Relaxed structures: GaSb

A uniaxial stress strained GaSb along [001]. Positive strain is tensile. The atoms and the rest of the lattice relaxed, so that the only stress is the imposed one.

GaSb (F-43m), +1% uniaxial strain along [001], relaxed in PBEsol (Quantum ESPRESSO):
{"group": "I-4m2", "cell": {"a": 4.308, "c": 6.17}, "sites": [["Ga", "2a", 0, 0, 0], ["Sb", "2c", 0, 0.5, 0.25]]}

GaSb (F-43m), +1% uniaxial strain along [001], relaxed in PW91 (GPAW):
{"group": "I-4m2", "cell": {"a": 4.372, "c": 6.264}, "sites": [["Ga", "2a", 0, 0, 0], ["Sb", "2c", 0, 0.5, 0.25]]}

GaSb (F-43m), +1% uniaxial strain along [001], relaxed in r2SCAN+rVV10 (VASP):
{"group": "I-4m2", "cell": {"a": 4.307, "c": 6.171}, "sites": [["Ga", "2a", 0, 0, 0], ["Sb", "2c", 0, 0.5, 0.25]]}

GaSb (F-43m), +2% uniaxial strain along [001], relaxed in PBEsol (Quantum ESPRESSO):
{"group": "I-4m2", "cell": {"a": 4.294, "c": 6.231}, "sites": [["Ga", "2a", 0, 0, 0], ["Sb", "2c", 0, 0.5, 0.25]]}

GaSb (F-43m), +2% uniaxial strain along [001], relaxed in PW91 (GPAW):
{"group": "I-4m2", "cell": {"a": 4.36, "c": 6.326}, "sites": [["Ga", "2a", 0, 0, 0], ["Sb", "2c", 0, 0.5, 0.25]]}

GaSb (F-43m), +2% uniaxial strain along [001], relaxed in r2SCAN+rVV10 (VASP):
{"group": "I-4m2", "cell": {"a": 4.294, "c": 6.232}, "sites": [["Ga", "2a", 0, 0, 0], ["Sb", "2c", 0, 0.5, 0.25]]}

GaSb (F-43m), +3% uniaxial strain along [001], relaxed in PBEsol (Quantum ESPRESSO):
{"group": "I-4m2", "cell": {"a": 4.281, "c": 6.293}, "sites": [["Ga", "2a", 0, 0, 0], ["Sb", "2c", 0, 0.5, 0.25]]}

GaSb (F-43m), +3% uniaxial strain along [001], relaxed in PW91 (GPAW):
{"group": "I-4m2", "cell": {"a": 4.348, "c": 6.388}, "sites": [["Ga", "2a", 0, 0, 0], ["Sb", "2c", 0, 0.5, 0.25]]}

GaSb (F-43m), +3% uniaxial strain along [001], relaxed in r2SCAN+rVV10 (VASP):
{"group": "I-4m2", "cell": {"a": 4.282, "c": 6.293}, "sites": [["Ga", "2a", 0, 0, 0], ["Sb", "2c", 0, 0.5, 0.25]]}

GaSb (F-43m), +3% uniaxial strain along [001], other dimensions held, relaxed in PBEsol (Quantum ESPRESSO):
{"group": "I-4m2", "cell": {"a": 4.32, "c": 6.293}, "sites": [["Ga", "2a", 0, 0, 0], ["Sb", "2c", 0, 0.5, 0.25]]}

GaSb (F-43m), +3% uniaxial strain along [001], other dimensions held, relaxed in PW91 (GPAW):
{"group": "I-4m2", "cell": {"a": 4.386, "c": 6.388}, "sites": [["Ga", "2a", 0, 0, 0], ["Sb", "2c", 0, 0.5, 0.25]]}

GaSb (F-43m), +3% uniaxial strain along [001], other dimensions held, relaxed in r2SCAN+rVV10 (VASP):
{"group": "I-4m2", "cell": {"a": 4.32, "c": 6.293}, "sites": [["Ga", "2a", 0, 0, 0], ["Sb", "2c", 0, 0.5, 0.25]]}
